Cs2TlInCl6 (R3m)

Cs2TlInCl6 was built from CsTlCl3 (Fm-3m) by making a 2 + 2 superlattice of Tl and In (111) planes.

The DFT code relaxed the cell in PBE, with the DFT code's soft PAW datasets, plane waves to 420 eV, Gaussian smearing of 0.02 eV. That geometry also served for the hybrid HSEsol. A copy was also relaxed with the machine-learned potential PET-OMAD-S.

Computing times, on virtual CPUs of a shared Intel Xeon (Granite Rapids) server
Method | k-points | One run
PBE | 3×3×3 | 2.8 min on 1 CPU
HSEsol | 2×2×2 | 12 min on 2 CPUs
PET-OMAD-S | n/a | under 1 s on 1 CPU
One run is the wall time to compute the 20-atom cell from scratch, at fixed geometry with those k-points, plus any analysis of its bands, orbitals and charges, which differs between methods.

A machine-learned potential finds that this structure, once disturbed, distorts and gains at least 36 meV per atom. The relaxed crystal lies within 0.1 Å of the higher symmetry R-3m. In a test of crystals so near a higher symmetry, about one in twenty had stopped over 1 meV per atom short of its minimum. Spin-orbit coupling is left out of the properties listed below, though the crystal holds Tl. In PBE, the valence edge lies off the points of symmetry and was only roughly located, which at times puts the hole mass 10% or more off.

Trigonal, R3m (No. 160, hexagonal axes), with a = 7.761 Å, c = 41.034 Å
Cl 9b (0.3531, 0.1766, 0.0552), 9b (0.1768, 0.3537, 0.1951), 9b (0.5001, 0.0001, 0.1252), 9b (0.3336, 0.1668, 0.2916)
Cs 3a (0, 0, 0.3652), 3a (0, 0, 0.8843), 3a (0, 0, 0.1251), 3a (0, 0, 0.6239)
In 3a (0, 0, 0.7538), 3a (0, 0, 0.4963)
Tl 3a (0, 0, 0.2473), 3a (0, 0, 0.0027)

Tl has 6 Cl at 2.89 to 3.20 Å; In has 6 Cl at 2.48 to 2.73 Å.

Property | Method and value
Band gap (eV) | PBE gives 0.58, HSEsol gives 1.09
Formation energy (eV/atom) | PBE gives −1.484, PET-OMAD-S gives −1.468
Volume per atom (Å³) | PBE gives 35.68, PET-OMAD-S gives 33.19
Harmonic-mean electron mass (m_e) | PBE gives 0.203
Harmonic-mean hole mass (m_e) | PBE gives 0.56

In PBE the gap is nearly direct in this ordered cell; the valence edge is mainly Cl p and Tl s; the conduction edge is mainly In s and Cl p.

At 0 K, PBE finds it unstable, with imaginary vibration at the zone centre (down to 75i cm⁻¹).